Computed properties of Ba3CaZn4Sn4 (C2/m)

This crystal was built from BaZnSn (P63/mmc) by replacing 25% of the Ba by Ca in an ordered pattern.

Method
Structure relaxed by PBEsol in the program VASP. Also run on that structure: r2SCAN (GPAW). Relaxed separately: the machine-learned potential PET-OMat-S.

Computing times, on virtual CPUs of a shared Intel Xeon server
Method | k-points | One run
PBEsol (VASP) | 6×6×6 | not given
r2SCAN (GPAW) | 6×6×6 | 39 min on 8 CPUs
PET-OMat-S | n/a | under 1 s on 1 CPU
One run is the wall time to compute the 12-atom cell from scratch, at fixed geometry with those k-points, plus any analysis of its bands, orbitals and charges, which differs between methods.

The density of states is a broadened average over interpolated bands, and can be 20% or more from the value at the Fermi level itself.

Structure
The crystal is monoclinic (C2/m). Its primitive cell in POSCAR format:
Ba3CaZn4Sn4
1.0
-4.6267 0 0
0 8.0078 0.0046
-2.3134 -4.0094 -9.3658
Zn Sn Ca Ba
4 4 1 3
Direct
0.1171 0.2138 0.7659
0.619 0.7163 0.7619
0.8829 0.7862 0.2341
0.381 0.2837 0.2381
0.3802 0.9575 0.2396
0.8794 0.4497 0.2413
0.6198 0.0425 0.7604
0.1206 0.5503 0.7587
0 0 0
0.5 0.5 0
0.2507 0.7489 0.4985
0.7493 0.2511 0.5015

Properties
Property | Method and value
Formation energy (eV/atom) | PBEsol gives −0.525, PET-OMat-S gives −0.499
Volume per atom (Å³) | PBEsol gives 28.91, PET-OMat-S gives 30.73
Bulk modulus (GPa) | PET-OMat-S gives 34
Density of states within 0.4 eV of E_F (states/eV per atom) | PBEsol gives 0.36, r2SCAN gives 0.26

It has no band gap in PBEsol.

Stability
At 0 K, PET-OMat-S finds no imaginary vibration in a supercell of 48 atoms.